Relaxed structures: Hf4CN3

Biaxial strain was applied to Hf4CN3 in the (100) plane. Positive strain is tensile. Indices refer to the conventional cell of the ordered crystal (Cmmm). On the cubic axes of the simpler crystal in which C and N aren't told apart, (100) is of the type {110}. The atoms and the rest of the lattice relaxed, so that the only stress is the imposed one.

Hf4CN3 (Cmmm), +1% biaxial strain in the (100) plane, relaxed in r2SCAN (VASP):
{"group": "Cmmm", "cell": {"a": 6.397, "b": 9.176, "c": 3.242}, "sites": [["C", "2c", 0, 0.5, 0.5], ["Hf", "4g", 0.2464, 0.5, 0], ["Hf", "4j", 0, 0.2535, 0.5], ["N", "2d", 0, 0, 0.5], ["N", "4e", 0.25, 0.25, 0]]}

Hf4CN3 (Cmmm), +1% biaxial strain in the (100) plane, relaxed in PBEsol (VASP):
{"group": "Cmmm", "cell": {"a": 6.36, "b": 9.128, "c": 3.227}, "sites": [["C", "2c", 0, 0.5, 0.5], ["Hf", "4g", 0.2476, 0.5, 0], ["Hf", "4j", 0, 0.2524, 0.5], ["N", "2d", 0, 0, 0.5], ["N", "4e", 0.25, 0.25, 0]]}

Hf4CN3 (Cmmm), +2% biaxial strain in the (100) plane, relaxed in r2SCAN (VASP):
{"group": "Cmmm", "cell": {"a": 6.36, "b": 9.267, "c": 3.274}, "sites": [["C", "2c", 0, 0.5, 0.5], ["Hf", "4g", 0.247, 0.5, 0], ["Hf", "4j", 0, 0.254, 0.5], ["N", "2d", 0, 0, 0.5], ["N", "4e", 0.25, 0.25, 0]]}

Hf4CN3 (Cmmm), +2% biaxial strain in the (100) plane, relaxed in PBEsol (VASP):
{"group": "Cmmm", "cell": {"a": 6.322, "b": 9.219, "c": 3.259}, "sites": [["C", "2c", 0, 0.5, 0.5], ["Hf", "4g", 0.2481, 0.5, 0], ["Hf", "4j", 0, 0.2529, 0.5], ["N", "2d", 0, 0, 0.5], ["N", "4e", 0.25, 0.25, 0]]}

Hf4CN3 (Cmmm), +3% biaxial strain in the (100) plane, relaxed in r2SCAN (VASP):
{"group": "Cmmm", "cell": {"a": 6.325, "b": 9.358, "c": 3.306}, "sites": [["C", "2c", 0, 0.5, 0.5], ["Hf", "4g", 0.2475, 0.5, 0], ["Hf", "4j", 0, 0.2546, 0.5], ["N", "2d", 0, 0, 0.5], ["N", "4e", 0.25, 0.25, 0]]}

Hf4CN3 (Cmmm), +3% biaxial strain in the (100) plane, relaxed in PBEsol (VASP):
{"group": "Cmmm", "cell": {"a": 6.287, "b": 9.309, "c": 3.291}, "sites": [["C", "2c", 0, 0.5, 0.5], ["Hf", "4g", 0.2485, 0.5, 0], ["Hf", "4j", 0, 0.2535, 0.5], ["N", "2d", 0, 0, 0.5], ["N", "4e", 0.25, 0.25, 0]]}

Hf4CN3 (Cmmm), +3% biaxial strain in the (100) plane, other dimensions held, relaxed in r2SCAN (VASP):
{"group": "Cmmm", "cell": {"a": 6.434, "b": 9.358, "c": 3.306}, "sites": [["C", "2c", 0, 0.5, 0.5], ["Hf", "4g", 0.2463, 0.5, 0], ["Hf", "4j", 0, 0.2546, 0.5], ["N", "2d", 0, 0, 0.5], ["N", "4e", 0.25, 0.25, 0]]}

Hf4CN3 (Cmmm), +3% biaxial strain in the (100) plane, other dimensions held, relaxed in PBEsol (VASP):
{"group": "Cmmm", "cell": {"a": 6.4, "b": 9.309, "c": 3.291}, "sites": [["C", "2c", 0, 0.5, 0.5], ["Hf", "4g", 0.2476, 0.5, 0], ["Hf", "4j", 0, 0.2534, 0.5], ["N", "2d", 0, 0, 0.5], ["N", "4e", 0.25, 0.25, 0]]}
